Crystal record: Au8Ba2Bi3P (Pm)

Au8Ba2Bi3P was modelled from Li4BaBi2 (R-3m) by replacing 25% of the Bi by Sb in an ordered pattern, then replacing Li by Au, then replacing Sb by P.

How was it computed?
PBEsol: plane-wave DFT (VASP), gave the structure

Computing times, on virtual CPUs of a shared Intel Xeon server
Method | k-points | One run
PBEsol (VASP) | 7×5×4 | not given
r2SCAN (GPAW) | 7×5×4 | 9.5 min on 8 CPUs
One run is the wall time to compute the 14-atom cell from scratch, at fixed geometry with those k-points, plus any analysis of its bands, orbitals and charges, which differs between methods.

A machine-learned potential finds that this structure, once disturbed, distorts and gains at least 20 meV per atom. The formation energy's elemental references include orthorhombic P. The density of states is a broadened average over interpolated bands, and can be 20% or more from the value at the Fermi level itself. The k-mesh alone can make changes of about 3% in the density of states, so its trend here is hardly resolved.

Where are the atoms?
The crystal is monoclinic (Pm). Its primitive cell in POSCAR format:
Au8Ba2Bi3P
1.0
2.3324 -4.0398 0
7.4625 4.3085 0.4394
2.9172 1.6843 8.5292
Au Ba P Bi
8 2 1 3
Direct
0.5 0.3595 0.4671
0 0.7958 0.4094
0.5 0.652 0.5879
0 0.1753 0.5837
0 0.5239 0.2946
0.5 0.0107 0.3287
0 0.4319 0.7165
0.5 0.9815 0.6674
0 0.0315 0.9746
0.5 0.4862 0.0026
0.5 0.3261 0.7457
0 0.7837 0.7357
0.5 0.733 0.2246
0 0.209 0.2615

What does the calculation predict?
Formation energy (eV/atom): PBEsol gives −0.265
Volume per atom (Å³): PBEsol gives 24.00
Density of states within 0.4 eV of E_F (states/eV per atom): PBEsol gives 0.31

It has no band gap in PBEsol. The machine-learned potential MACE-MPA-0 has no result, as it relaxes the crystal to another structure.